Relaxed structures from a DFT study of Be on Ga's site in ZnInGaO4 (R3m)

They can include metastable forms and reference structures, such as a clean host or a free molecule. Learned potentials proposed many of the starting structures, and made any amorphous part.

A periodic cell (BeGa24In25O100Zn25, atomic moments summing to 0.8 μB), relaxed in r2SCAN:
175
Lattice="-8.2766 -4.7785 8.5883 0 9.557 8.5883 -8.2766 4.7785 -8.5883" pbc="T T T"
Ga -9.938 3.819 -6.064
Ga -6.618 3.82 -6.064
O -8.278 4.778 -6.07
Ga -8.278 6.695 -6.064
O -9.94 3.818 -4.114
O -6.619 3.819 -4.114
O -8.279 6.697 -4.114
In -8.279 4.778 -3.063
In -13.247 1.91 -3.032
In -9.942 1.904 -3.046
In -6.618 1.904 -3.047
In -3.313 1.911 -3.033
In -11.6 4.775 -3.05
In -4.959 4.776 -3.047
In -9.938 7.657 -3.05
In -6.621 7.656 -3.047
In -8.279 10.514 -3.032
O -11.589 2.867 -1.978
O -8.281 2.858 -2
O -4.97 2.867 -1.976
O -9.945 5.741 -2.003
O -6.616 5.741 -2.002
O -8.279 8.599 -1.979
Zn -9.932 0.002 -0.004
Zn -6.624 0.003 -0.005
Zn -8.279 2.814 -0.027
Zn -11.585 2.868 0.001
Zn -4.971 2.869 0.002
Zn -1.66 2.869 -0.006
Zn -3.315 5.733 -0.005
Zn -9.981 5.761 -0.034
Zn -6.575 5.763 -0.027
Zn -8.278 8.597 -0.002
Zn -4.968 8.6 -0.005
Zn -6.623 11.465 -0.006
O -8.279 4.779 0.156
O -13.24 1.914 0.554
O -9.921 1.916 0.557
O -6.638 1.918 0.557
O -3.317 1.913 0.555
O -11.575 4.788 0.555
O -4.979 4.787 0.556
O -9.935 7.629 0.555
O -6.621 7.633 0.555
O -8.279 10.507 0.554
Ga -11.573 -0.939 2.528
Ga -8.277 -0.934 2.532
Ga -4.982 -0.939 2.528
O -13.24 0.005 2.511
O -9.921 0.049 2.514
O -3.316 0.005 2.512
O -6.634 0.05 2.515
Ga -13.228 1.92 2.526
Ga -3.328 1.92 2.526
Ga -9.873 1.998 2.53
Ga -6.683 2 2.531
O -14.892 2.868 2.51
O -11.571 2.877 2.498
O -4.986 2.877 2.499
O -1.663 2.868 2.512
O -8.279 3.107 2.467
Ga -14.876 4.783 2.528
Ga -11.481 4.785 2.529
Ga -5.075 4.787 2.53
Ga -1.679 4.783 2.528
O -9.721 5.61 2.466
O -6.831 5.614 2.46
O -13.193 5.718 2.515
O -3.361 5.718 2.516
Ga -9.885 7.548 2.529
Ga -6.668 7.549 2.529
Ga -13.224 7.634 2.531
Ga -3.33 7.634 2.532
O -11.549 8.564 2.514
O -8.278 8.581 2.5
O -5.004 8.566 2.514
Ga -11.581 10.49 2.528
Ga -8.278 10.495 2.525
Ga -4.974 10.491 2.528
O -9.931 11.461 2.509
O -6.626 11.461 2.51
Be -8.283 4.777 2.941
O -11.579 -0.954 4.477
O -8.279 -0.954 4.483
O -4.98 -0.955 4.477
O -13.23 1.921 4.477
O -9.902 1.939 4.48
O -6.657 1.938 4.481
O -3.329 1.921 4.477
O -14.893 4.788 4.477
O -11.549 4.793 4.479
O -5.009 4.794 4.48
O -1.664 4.789 4.477
O -13.244 7.644 4.482
O -9.927 7.603 4.478
O -6.631 7.602 4.478
O -3.314 7.645 4.483
O -11.595 10.501 4.478
O -8.28 10.497 4.478
O -4.965 10.502 4.477
O -8.278 4.779 4.556
In -9.929 0.009 5.546
In -6.629 0.008 5.546
In -13.233 5.734 5.545
In -3.324 5.734 5.546
In -11.585 8.59 5.545
In -8.278 8.588 5.549
In -4.974 8.591 5.545
In -8.279 -2.866 5.556
In -11.578 2.874 5.551
In -8.28 2.876 5.605
In -4.979 2.873 5.552
In -9.926 5.729 5.607
In -6.631 5.731 5.608
In -14.898 8.6 5.555
In -1.659 8.6 5.556
O -9.934 -1.908 6.613
O -6.624 -1.908 6.614
O -8.279 0.947 6.628
O -11.585 0.957 6.609
O -4.972 0.956 6.609
O -13.241 3.826 6.609
O -3.316 3.826 6.61
O -14.896 6.688 6.613
O -11.596 6.693 6.629
O -4.96 6.694 6.629
O -1.661 6.688 6.614
O -13.242 9.554 6.613
O -9.936 9.552 6.608
O -6.623 9.552 6.608
O -3.316 9.555 6.613
O -9.952 3.813 6.652
O -6.607 3.813 6.652
O -8.279 6.71 6.652
Zn -6.621 -1.909 8.583
Zn -8.278 0.951 8.596
Zn -4.964 0.955 8.583
Zn -9.94 3.818 8.615
Zn -6.617 3.818 8.614
Zn -3.31 3.82 8.584
Zn -11.594 6.693 8.598
Zn -8.278 6.697 8.615
Zn -4.964 6.692 8.597
Zn -1.658 6.687 8.582
Zn -13.242 9.558 8.582
Zn -3.315 9.558 8.582
Zn -0.002 9.557 8.584
O -8.279 -2.865 9.146
O -14.899 8.6 9.146
O -1.659 8.6 9.146
O -9.942 0.003 9.151
O -6.615 0.004 9.151
O -11.598 2.861 9.155
O -8.279 2.863 9.159
O -4.959 2.862 9.154
O -13.247 5.726 9.151
O -9.937 5.735 9.157
O -6.621 5.735 9.158
O -3.312 5.725 9.15
O -11.583 8.608 9.151
O -8.277 8.612 9.155
O -4.975 8.607 9.151
O -8.277 0.947 11.101
Ga -8.277 2.862 11.123
O -9.942 3.817 11.104
O -6.612 3.816 11.104
Ga -9.936 5.736 11.122
Ga -6.619 5.735 11.122
O -11.595 6.693 11.099
O -8.277 6.7 11.103
O -4.959 6.693 11.1
O -8.279 2.867 13.072
O -9.934 5.734 13.072
O -6.624 5.734 13.072
O -8.278 4.778 15.204

A periodic cell (BeGa8In9O36Zn9, charge -1), relaxed in r2SCAN:
63
Lattice="-4.966 -8.6013 0 4.966 -8.6013 0 -1.6553 -4.7785 8.5883" pbc="T T T"
Zn 1.647 -14.278 0.013
Zn 0.055 -11.506 0.029
Zn 3.254 -11.494 0.015
Zn -1.652 -8.603 0.007
Zn 1.655 -2.876 0.005
O -1.648 -12.42 0.548
O -3.312 -9.56 0.543
O -0.004 -9.573 0.549
O -1.671 -6.687 0.545
O 1.656 -6.695 0.547
O -0.013 -3.817 0.543
O 0.011 -15.293 0.551
O 1.658 -12.43 0.596
O 3.314 -9.569 0.551
O -0.003 -17.202 2.496
Ga 0.042 -15.249 2.519
O -1.648 -14.335 2.499
O 1.658 -14.211 2.522
Ga -1.595 -12.414 2.519
O -3.309 -11.477 2.493
O 0.111 -11.535 2.516
O 3.205 -11.534 2.52
Ga -3.31 -9.559 2.519
Ga 0.019 -9.617 2.52
Ga 3.294 -9.615 2.519
O -1.648 -8.6 2.493
O 1.657 -8.61 2.501
Ga 1.657 -6.693 2.519
Ga -1.695 -6.647 2.516
O -0.003 -5.734 2.496
Ga -0.058 -3.812 2.516
Be 1.658 -12.43 2.575
O 1.656 -12.425 4.438
O -1.649 -18.155 4.473
O -3.312 -15.292 4.474
O -0.001 -15.299 4.473
O -4.958 -12.425 4.47
O -1.662 -12.424 4.473
O -3.309 -9.56 4.478
O -0.005 -9.554 4.474
O -1.652 -6.699 4.471
In -1.656 -14.338 5.546
In 1.655 -14.31 5.495
In -3.315 -11.47 5.549
In 0.023 -11.483 5.493
In 3.288 -11.482 5.495
In 1.657 -8.601 5.545
In -0.002 -5.732 5.541
In -0.001 -17.203 5.553
In -1.658 -8.601 5.55
O -1.66 -16.244 6.614
O -3.313 -13.381 6.615
O -0.008 -13.38 6.608
O -4.98 -10.52 6.603
O -1.646 -10.521 6.604
O 1.651 -10.507 6.608
O -3.312 -7.629 6.603
O -0.002 -7.644 6.613
O -1.655 -4.78 6.605
Zn -3.302 -19.114 8.582
Zn 0 -13.394 8.582
Zn 3.306 -13.381 8.581
Zn -1.66 -10.515 8.582

A periodic cell (BeGa8In9O36Zn9, charge -1), relaxed in r2SCAN:
63
Lattice="-4.966 -8.6013 0 4.966 -8.6013 0 -1.6553 -4.7785 8.5883" pbc="T T T"
Zn 0.003 -17.192 0.015
Zn -1.644 -14.315 0.009
Zn -3.309 -11.462 0.003
Zn -1.646 -8.587 0
Zn 1.654 -8.604 0.011
O -3.3 -9.548 0.547
O -1.664 -6.674 0.541
O -0.011 -3.8 0.543
O 0.014 -15.277 0.554
O -1.646 -12.397 0.554
O 1.655 -12.413 0.56
O -0.008 -9.563 0.554
O 3.316 -9.561 0.554
O 1.658 -6.68 0.551
Be 1.662 -12.41 2.307
O -0.003 -17.191 2.494
Ga 0.049 -15.227 2.52
O -1.646 -14.32 2.499
O 1.663 -14.171 2.488
Ga -1.584 -12.398 2.522
O -3.31 -11.468 2.495
O 0.141 -11.539 2.493
O 3.174 -11.542 2.493
Ga 0.023 -9.617 2.522
Ga 3.288 -9.616 2.52
Ga -3.306 -9.547 2.518
O -1.643 -8.586 2.498
O 1.656 -8.599 2.5
Ga 1.658 -6.678 2.518
Ga -1.696 -6.628 2.516
O -0.003 -5.72 2.493
Ga -0.067 -3.799 2.517
O -1.65 -18.155 4.467
O -3.313 -15.279 4.471
O 0.008 -15.283 4.466
O -4.966 -12.407 4.467
O -1.655 -12.403 4.47
O -0.008 -9.553 4.471
O -3.308 -9.548 4.475
O -1.66 -6.682 4.467
O 1.655 -12.414 4.556
In -0.002 -17.19 5.538
In -1.653 -14.322 5.537
In 1.655 -14.292 5.526
In -3.313 -11.457 5.543
In 0.028 -11.475 5.53
In 3.281 -11.476 5.527
In -1.656 -8.586 5.541
In 1.653 -8.593 5.539
In -0.007 -5.72 5.543
O -1.66 -16.233 6.599
O -3.312 -13.368 6.606
O -0.034 -13.386 6.637
O -4.978 -10.504 6.599
O -1.649 -10.503 6.606
O 1.652 -10.463 6.636
O -3.314 -7.623 6.596
O -0.001 -7.633 6.608
O -1.629 -4.783 6.637
Zn -0.002 -19.065 8.586
Zn -1.622 -16.256 8.587
Zn 1.62 -16.252 8.579
Zn -1.655 -10.497 8.582

A periodic cell (BeGa8In9O36Zn9, charge +1), relaxed in r2SCAN:
63
Lattice="-4.966 -8.6013 0 4.966 -8.6013 0 -1.6553 -4.7785 8.5883" pbc="T T T"
Zn 4.919 -8.662 0.045
Zn -1.652 -8.619 0.016
Zn -3.313 -5.743 0.02
Zn -0.028 -5.714 0.036
Zn 3.267 -5.735 0.011
Zn 1.587 -2.887 0.021
O -0.023 -15.317 0.503
O -1.695 -12.42 0.531
O 1.625 -12.427 0.514
O -3.328 -9.573 0.546
O 0.026 -9.588 0.523
O 1.628 -6.724 0.542
O -1.678 -6.698 0.561
O 3.277 -9.692 0.686
O -0.14 -3.761 0.697
Be 1.449 -12.539 2.092
O -0.013 -17.196 2.497
Ga 0.003 -15.258 2.489
O -1.673 -14.343 2.48
O 1.594 -14.2 2.474
Ga -1.619 -12.433 2.511
O 0.094 -11.601 2.481
O -3.309 -11.494 2.52
Ga 0.014 -9.654 2.496
Ga -3.308 -9.567 2.515
O -1.64 -8.618 2.479
O 1.624 -8.605 2.541
Ga -1.71 -6.659 2.504
Ga 1.643 -6.703 2.525
O -0.006 -5.761 2.498
Ga 3.253 -9.533 2.606
Ga -0.002 -3.888 2.622
O 2.753 -11.825 2.895
O 2.142 -12.163 4.246
O 0.029 -15.253 4.448
O -1.637 -6.671 4.443
O -1.604 -18.188 4.49
O -3.304 -15.276 4.483
O -4.948 -12.389 4.515
O -1.601 -12.404 4.483
O -3.288 -9.554 4.464
O 0.009 -9.581 4.456
In 1.711 -14.322 5.433
In 0.04 -17.163 5.506
In -1.627 -14.318 5.53
In 0.004 -11.406 5.541
In -1.64 -8.589 5.513
In 1.66 -8.591 5.523
In -3.254 -11.448 5.555
In 0.021 -5.731 5.577
In 3.431 -11.407 5.774
O 0.136 -13.318 6.527
O -1.636 -16.239 6.566
O -3.279 -13.363 6.616
O -1.632 -10.466 6.646
O 1.661 -10.516 6.602
O -4.863 -10.44 6.644
O -0.011 -7.653 6.619
O -3.284 -7.601 6.561
O -1.684 -4.785 6.624
Zn -1.692 -16.268 8.536
Zn 1.574 -16.29 8.486
Zn 0.021 -13.405 8.56

A periodic cell (BeGa8In9O36Zn9, charge -1), relaxed in r2SCAN:
63
Lattice="-4.966 -8.6013 0 4.966 -8.6013 0 -1.6553 -4.7785 8.5883" pbc="T T T"
Zn -1.626 -14.332 0.03
Zn 1.662 -14.325 0.023
Zn 0.022 -11.487 0.009
Zn 3.289 -11.479 0.037
Zn -4.958 -8.613 0.028
Zn -1.651 -8.615 0.004
Zn 1.662 -8.63 0.017
Zn -0.007 -5.729 0.012
O 1.669 -6.703 0.547
O 0.025 -15.304 0.582
O -1.651 -12.406 0.57
O -3.3 -9.573 0.561
O -0.002 -9.576 0.567
O 3.323 -9.569 0.586
O -1.665 -6.707 0.563
O 0.012 -3.801 0.561
O 0.006 -17.208 2.501
O -1.631 -14.335 2.506
O 1.666 -14.136 2.498
Ga -1.567 -12.41 2.525
O 0.192 -11.579 2.48
O 3.133 -11.581 2.484
O -3.299 -11.48 2.545
Ga 0.033 -9.642 2.523
O -1.638 -8.61 2.517
O 1.664 -8.621 2.529
Ga 1.66 -6.692 2.511
Ga -1.691 -6.637 2.517
O 0.002 -5.733 2.464
Ga -0.065 -3.817 2.513
Ga 0.064 -15.251 2.555
Ga -3.307 -9.562 2.557
Ga 3.304 -9.63 2.555
Be 1.663 -12.422 2.912
O -3.323 -15.276 4.446
O -4.985 -12.443 4.449
O -1.619 -18.185 4.498
O 0.027 -15.31 4.501
O -1.612 -12.414 4.476
O 1.656 -12.42 4.534
O 0.005 -9.603 4.476
O -3.328 -9.547 4.515
O -1.643 -6.674 4.452
In -1.65 -14.339 5.521
In -3.305 -11.481 5.509
In -1.645 -8.601 5.518
In 1.663 -8.607 5.504
In 1.673 -14.332 5.551
In 0.016 -11.474 5.612
In 3.314 -11.486 5.565
In 0.005 -5.733 5.554
In 0.012 -17.207 5.78
O -1.739 -16.202 6.576
O -3.297 -13.379 6.601
O -0.006 -13.397 6.636
O -4.953 -10.624 6.594
O -1.657 -10.512 6.625
O 1.67 -10.494 6.642
O 0.009 -7.657 6.589
O -3.212 -7.596 6.598
O -1.639 -4.789 6.64
O 0 -17.212 8.538
Zn 0.008 -7.646 8.57

A periodic cell (BeGa8In9O36Zn9, charge +1), relaxed in HSE06:
63
Lattice="-4.966 -8.6013 0 4.966 -8.6013 0 -1.6553 -4.7785 8.5883" pbc="T T T"
O -0.094 -15.331 0.521
O -1.745 -12.494 0.51
O -3.336 -9.574 0.529
O 1.599 -6.717 0.544
O -0.024 -9.574 0.559
O 3.306 -9.531 0.559
O -1.68 -6.694 0.558
O 0.022 -3.847 0.565
O 2.493 -11.947 1.708
O 1.527 -14.226 2.373
O 0.036 -11.642 2.352
O 0.021 -17.166 2.502
Ga -0.034 -15.265 2.522
O -1.709 -14.372 2.507
Ga -1.648 -12.472 2.515
O -3.268 -11.469 2.506
Ga -0.002 -9.656 2.511
Ga -3.308 -9.554 2.516
Ga 3.32 -9.446 2.515
O -1.664 -8.602 2.492
O 1.626 -8.624 2.498
Ga 1.605 -6.72 2.515
Ga -1.747 -6.639 2.517
O -0.036 -5.754 2.526
Ga 0.099 -3.872 2.52
O 3.489 -11.366 2.586
Be 1.383 -12.583 2.781
O 1.614 -12.451 4.381
O -0.032 -9.624 4.427
O -1.74 -6.689 4.447
O -1.66 -18.14 4.468
O -3.336 -15.322 4.482
O -0.029 -15.302 4.487
O -1.669 -12.451 4.47
O -4.957 -12.426 4.472
O -3.351 -9.568 4.48
In -1.686 -14.352 5.539
In 1.614 -14.33 5.53
In -3.322 -11.48 5.544
In -0.024 -11.503 5.52
In 3.27 -11.486 5.46
In -1.688 -8.622 5.488
In 1.62 -8.629 5.516
In -0.03 -5.747 5.515
In -0.023 -17.21 5.551
O 1.63 -10.541 6.543
O -3.339 -13.396 6.605
O -0.026 -13.395 6.597
O -5.006 -10.512 6.632
O -1.679 -10.516 6.58
O -3.35 -7.663 6.638
O -0.05 -7.667 6.551
O -1.683 -4.778 6.556
O -1.677 -16.276 6.651
Zn -5.032 -10.836 8.531
Zn 1.579 -10.565 8.516
Zn -1.678 -10.521 8.546
Zn -0.039 -7.651 8.529
Zn -3.168 -7.567 8.546
Zn -1.674 -4.803 8.531
Zn -1.96 -16.149 8.555
Zn -3.331 -13.388 8.583
Zn -0.022 -13.392 8.566

A periodic cell (BeGa8In9O36Zn9, charge -1), relaxed in HSE06:
63
Lattice="-4.966 -8.6013 0 4.966 -8.6013 0 -1.6553 -4.7785 8.5883" pbc="T T T"
Zn -0.009 -17.21 0.05
Zn -1.644 -14.331 0.016
Zn 1.638 -14.323 0.028
Zn 0.004 -11.483 0.014
Zn 3.281 -11.479 0.026
Zn 1.646 -8.631 0.016
Zn -0.026 -5.732 0.016
O -0.002 -15.29 0.593
O -1.668 -12.414 0.58
O -3.302 -9.574 0.563
O -0.027 -9.57 0.58
O 3.297 -9.577 0.593
O -1.687 -6.712 0.573
O 1.657 -6.703 0.554
O -0.008 -3.802 0.574
O -0.007 -17.21 2.48
O -1.652 -14.337 2.539
O 1.645 -14.129 2.489
Ga -1.583 -12.417 2.529
O 0.186 -11.587 2.465
O 3.114 -11.58 2.492
Ga 0.02 -9.64 2.529
O 1.648 -8.62 2.537
Ga 1.643 -6.694 2.515
Ga -1.709 -6.635 2.523
O -0.015 -5.737 2.451
Ga -0.085 -3.821 2.524
Ga 0.041 -15.249 2.566
O -3.314 -11.477 2.559
Ga -3.323 -9.561 2.565
Ga 3.284 -9.63 2.565
O -1.659 -8.611 2.559
Be 1.638 -12.421 2.926
O -3.354 -15.278 4.447
O -1.633 -18.179 4.507
O 0.02 -15.318 4.507
O -5.003 -12.453 4.451
O -1.623 -12.405 4.475
O 1.632 -12.423 4.543
O -0.01 -9.612 4.475
O -3.355 -9.543 4.529
O -1.659 -6.661 4.451
In -1.664 -14.342 5.493
In -3.322 -11.477 5.496
In -1.663 -8.603 5.495
In 1.646 -8.608 5.494
In 1.653 -14.332 5.553
In -0.005 -11.476 5.622
In 3.296 -11.485 5.552
In -0.017 -5.736 5.562
In -0.002 -17.213 5.859
O -1.769 -16.192 6.56
O -3.311 -13.378 6.58
O -0.029 -13.4 6.63
O -4.971 -10.646 6.585
O -1.673 -10.512 6.62
O 1.649 -10.493 6.63
O -0.01 -7.663 6.581
O -3.207 -7.592 6.584
O -1.659 -4.787 6.638
O -0.012 -17.207 8.403
Zn -3.324 -13.388 8.567
Zn -0.01 -7.648 8.569

A periodic cell (BeGa8In9O36Zn9, net moment 1 μB), relaxed in HSE06:
63
Lattice="-4.966 -8.6013 0 4.966 -8.6013 0 -1.6553 -4.7785 8.5883" pbc="T T T"
Zn -1.657 -14.33 0.018
Zn -4.961 -8.607 0.023
Zn 1.648 -8.606 0.015
O 1.65 -12.422 0.133
O 0.009 -15.294 0.566
O -1.654 -12.41 0.564
O -3.303 -9.564 0.552
O -0.013 -9.568 0.562
O 3.315 -9.567 0.567
O -1.659 -6.698 0.564
O 1.651 -6.69 0.557
O 0.001 -3.818 0.565
O -0.002 -17.204 2.515
Ga 0.05 -15.23 2.527
O -1.645 -14.332 2.499
O 1.661 -14.121 2.458
Ga -1.575 -12.415 2.528
O 0.196 -11.582 2.461
O 3.121 -11.585 2.459
O -3.307 -11.484 2.519
Ga -3.303 -9.564 2.523
Ga 0.031 -9.633 2.527
Ga 3.28 -9.633 2.527
O -1.642 -8.6 2.519
O 1.655 -8.614 2.501
Ga 1.654 -6.69 2.523
Ga -1.696 -6.631 2.529
O -0.007 -5.731 2.509
Ga -0.074 -3.819 2.53
Be 1.656 -12.42 2.939
O -1.657 -18.195 4.467
O -3.313 -15.291 4.469
O 0.028 -15.275 4.467
O -4.994 -12.412 4.474
O -1.622 -12.409 4.472
O 1.654 -12.424 4.544
O -3.306 -9.561 4.481
O 0.002 -9.596 4.471
O -1.68 -6.675 4.472
In 0 -17.204 5.501
In -1.654 -14.33 5.521
In -3.308 -11.473 5.515
In -1.65 -8.603 5.514
In 1.648 -8.608 5.52
In -0.005 -5.734 5.534
In 1.657 -14.327 5.573
In 0.005 -11.472 5.588
In 3.302 -11.476 5.578
O -1.662 -16.245 6.562
O -3.311 -13.375 6.588
O -0.019 -13.393 6.625
O -4.962 -10.515 6.588
O -1.665 -10.508 6.604
O 1.656 -10.491 6.627
O -3.307 -7.648 6.586
O -0.005 -7.649 6.589
O -1.643 -4.787 6.629
Zn -1.735 -16.203 8.545
Zn -3.312 -13.38 8.58
Zn -4.961 -10.598 8.569
Zn -1.66 -10.512 8.582
Zn -3.236 -7.609 8.565
Zn -0.002 -7.648 8.581

A periodic cell (BeGa8In9O36Zn9, charge +1), relaxed in DD-RSH-CAM:
63
Lattice="-4.966 -8.6013 0 4.966 -8.6013 0 -1.6553 -4.7785 8.5883" pbc="T T T"
Zn -1.679 -8.612 0.001
O -0.086 -15.328 0.525
O -1.741 -12.485 0.518
O -3.341 -9.575 0.538
O -0.026 -9.573 0.571
O 3.304 -9.531 0.568
O -1.686 -6.696 0.568
O 1.601 -6.715 0.553
O 0.015 -3.848 0.571
O 2.5 -11.934 1.743
O 1.529 -14.238 2.401
O 0.026 -11.636 2.379
O 0.015 -17.166 2.5
Ga -0.032 -15.264 2.526
O -1.705 -14.371 2.499
Ga -1.647 -12.472 2.52
O -3.271 -11.473 2.506
Ga -0.004 -9.653 2.518
Ga -3.313 -9.556 2.519
Ga 3.318 -9.447 2.522
O -1.671 -8.607 2.487
O 1.627 -8.622 2.499
Ga 1.608 -6.719 2.518
Ga -1.744 -6.645 2.523
O -0.033 -5.755 2.518
Ga 0.097 -3.875 2.525
O 3.503 -11.358 2.567
Be 1.389 -12.581 2.802
O 1.616 -12.448 4.396
O -0.032 -9.622 4.429
O -1.734 -6.694 4.448
O -1.66 -18.14 4.47
O -3.337 -15.319 4.481
O -0.03 -15.304 4.491
O -1.669 -12.452 4.472
O -4.96 -12.432 4.47
O -3.349 -9.569 4.478
In -0.02 -17.21 5.542
In -1.686 -14.349 5.532
In 1.614 -14.334 5.523
In -3.321 -11.483 5.529
In -0.026 -11.503 5.518
In 3.272 -11.486 5.459
In -1.69 -8.625 5.489
In 1.62 -8.63 5.506
In -0.031 -5.746 5.515
O 1.629 -10.54 6.533
O -0.048 -7.668 6.54
O -1.686 -4.779 6.546
O -1.681 -16.273 6.628
O -3.34 -13.395 6.596
O -0.025 -13.397 6.584
O -5.003 -10.518 6.607
O -1.682 -10.519 6.567
O -3.349 -7.664 6.624
Zn -1.971 -16.135 8.538
Zn 3.284 -13.401 8.534
Zn -5.026 -10.85 8.509
Zn 1.584 -10.559 8.519
Zn -1.678 -10.525 8.547
Zn -0.041 -7.658 8.534
Zn -3.157 -7.558 8.55
Zn -0.023 -13.39 8.565

A periodic cell (BeGa8In9O36Zn9, charge -1), relaxed in DD-RSH-CAM:
63
Lattice="-4.966 -8.6013 0 4.966 -8.6013 0 -1.6553 -4.7785 8.5883" pbc="T T T"
Zn -1.646 -14.333 0.018
Zn 1.639 -14.322 0.022
Zn 0.01 -11.486 0.015
Zn 3.281 -11.48 0.02
Zn 1.647 -8.628 0.018
Zn -0.022 -5.733 0.021
Zn -0.01 -17.21 0.054
O -0.001 -15.289 0.602
O -1.663 -12.416 0.592
O -3.305 -9.571 0.573
O -0.023 -9.572 0.59
O 3.297 -9.578 0.602
O -1.686 -6.708 0.583
O 1.657 -6.703 0.57
O -0.01 -3.805 0.585
O -0.006 -17.211 2.486
O -1.655 -14.336 2.532
O 1.645 -14.142 2.498
Ga -1.587 -12.42 2.536
O 0.174 -11.58 2.483
O 3.126 -11.575 2.5
Ga 0.021 -9.635 2.534
O 1.646 -8.618 2.53
Ga 1.643 -6.694 2.523
Ga -1.705 -6.635 2.528
O -0.014 -5.737 2.456
Ga -0.083 -3.825 2.53
Ga 0.036 -15.248 2.567
O -3.315 -11.475 2.552
Ga -3.323 -9.562 2.568
Ga 3.28 -9.627 2.567
O -1.662 -8.611 2.551
Be 1.638 -12.422 2.937
O -1.648 -18.182 4.502
O -3.353 -15.279 4.45
O 0.015 -15.304 4.503
O -5 -12.455 4.452
O -1.63 -12.412 4.478
O 1.635 -12.425 4.549
O -0.008 -9.602 4.476
O -3.344 -9.549 4.528
O -1.656 -6.663 4.451
In -1.664 -14.344 5.496
In 1.653 -14.333 5.543
In -3.323 -11.477 5.494
In 3.296 -11.484 5.544
In -1.661 -8.603 5.493
In 1.646 -8.607 5.496
In -0.006 -11.475 5.604
In -0.017 -5.737 5.553
In -0.005 -17.212 5.838
O -1.76 -16.198 6.545
O -3.314 -13.379 6.574
O -0.027 -13.394 6.619
O -4.973 -10.634 6.564
O -1.669 -10.515 6.61
O 1.645 -10.498 6.62
O -0.011 -7.66 6.577
O -3.218 -7.597 6.563
O -1.659 -4.787 6.625
O -0.009 -17.209 8.401
Zn -3.324 -13.388 8.578
Zn -0.009 -7.648 8.58

A periodic cell (BeGa8In9O36Zn9, net moment 1 μB), relaxed in DD-RSH-CAM:
63
Lattice="-4.966 -8.6013 0 4.966 -8.6013 0 -1.6553 -4.7785 8.5883" pbc="T T T"
Zn -1.657 -14.332 0.018
Zn -4.962 -8.606 0.028
Zn -1.657 -8.602 0
Zn 1.649 -8.604 0.015
Zn 1.653 -2.869 0.002
O 1.65 -12.423 0.109
O 0.007 -15.295 0.577
O -1.655 -12.412 0.574
O -3.304 -9.563 0.564
O -0.012 -9.566 0.571
O 3.314 -9.565 0.578
O -1.658 -6.697 0.573
O 1.651 -6.69 0.567
O 0.001 -3.819 0.575
O 0 -17.204 2.519
Ga 0.047 -15.23 2.531
O -1.646 -14.332 2.499
O 1.661 -14.131 2.463
Ga -1.578 -12.418 2.531
O 0.188 -11.577 2.467
O 3.13 -11.58 2.465
O -3.307 -11.48 2.521
Ga -3.304 -9.563 2.529
Ga 0.031 -9.629 2.53
Ga 3.278 -9.63 2.532
O -1.645 -8.601 2.52
O 1.655 -8.614 2.5
Ga 1.654 -6.691 2.525
Ga -1.693 -6.632 2.532
O -0.006 -5.732 2.507
Ga -0.071 -3.822 2.533
Be 1.656 -12.419 2.947
O -1.658 -18.19 4.468
O -3.313 -15.291 4.468
O 0.025 -15.277 4.468
O -4.991 -12.417 4.473
O -1.624 -12.413 4.471
O 1.654 -12.425 4.546
O -3.308 -9.559 4.484
O 0.004 -9.592 4.469
O -1.676 -6.675 4.471
In -0.002 -17.204 5.503
In -1.656 -14.33 5.52
In -3.307 -11.475 5.511
In -1.646 -8.603 5.511
In 1.646 -8.607 5.519
In -0.004 -5.735 5.533
In 1.659 -14.327 5.566
In 0.004 -11.47 5.578
In 3.303 -11.477 5.569
O -1.667 -16.243 6.552
O -3.312 -13.375 6.58
O -0.017 -13.391 6.61
O -4.962 -10.521 6.575
O -1.665 -10.508 6.592
O 1.657 -10.493 6.613
O -3.302 -7.646 6.573
O -0.005 -7.648 6.583
O -1.642 -4.786 6.62
Zn -1.749 -16.195 8.546
Zn -4.963 -10.614 8.567
Zn -1.658 -10.513 8.583
Zn -3.223 -7.6 8.563

A periodic cell (BeGa8In9O36Zn9, charge -1), relaxed in HSE06:
63
Lattice="-4.966 -8.6013 0 4.966 -8.6013 0 -1.6553 -4.7785 8.5883" pbc="T T T"
Zn -1.629 -14.33 0.025
Zn 1.659 -14.316 0.017
Zn 0.023 -11.485 0.003
Zn 3.289 -11.484 0.026
Zn -4.958 -8.61 0.022
Zn -1.651 -8.609 0.003
Zn 1.664 -8.628 0.014
Zn -0.009 -5.73 0.009
O 0.022 -15.301 0.584
O -1.649 -12.409 0.577
O -3.299 -9.57 0.559
O -0.002 -9.575 0.572
O 3.324 -9.572 0.587
O -1.668 -6.703 0.569
O 1.667 -6.701 0.555
O 0.007 -3.806 0.571
O 0.01 -17.21 2.506
O -1.633 -14.336 2.513
O 1.665 -14.144 2.51
Ga -1.567 -12.413 2.531
O 0.184 -11.574 2.497
O 3.142 -11.578 2.501
O -3.299 -11.479 2.542
Ga 0.036 -9.641 2.528
O -1.64 -8.612 2.521
O 1.665 -8.621 2.53
Ga 1.66 -6.694 2.518
Ga -1.691 -6.637 2.524
O 0.001 -5.736 2.473
Ga -0.065 -3.821 2.522
Ga 0.06 -15.25 2.553
Ga -3.305 -9.563 2.553
Ga 3.303 -9.63 2.552
Be 1.664 -12.423 2.922
O -1.627 -18.184 4.497
O -3.322 -15.279 4.453
O 0.026 -15.304 4.499
O -4.979 -12.445 4.458
O -1.617 -12.417 4.482
O 1.659 -12.423 4.539
O -3.318 -9.553 4.514
O 0.007 -9.597 4.481
O -1.641 -6.676 4.458
In -1.648 -14.339 5.521
In 1.671 -14.334 5.545
In -3.304 -11.48 5.511
In -1.644 -8.602 5.515
In 1.663 -8.607 5.508
In 0.015 -11.475 5.6
In 3.316 -11.484 5.557
In 0.006 -5.736 5.553
In 0.012 -17.208 5.744
O -1.726 -16.209 6.558
O -3.297 -13.379 6.591
O -0.005 -13.394 6.625
O -4.954 -10.609 6.575
O -1.653 -10.514 6.613
O 1.666 -10.498 6.629
O 0.009 -7.656 6.585
O -3.224 -7.604 6.577
O -1.64 -4.789 6.626
O -0.001 -17.208 8.564
Zn 0.005 -7.649 8.579
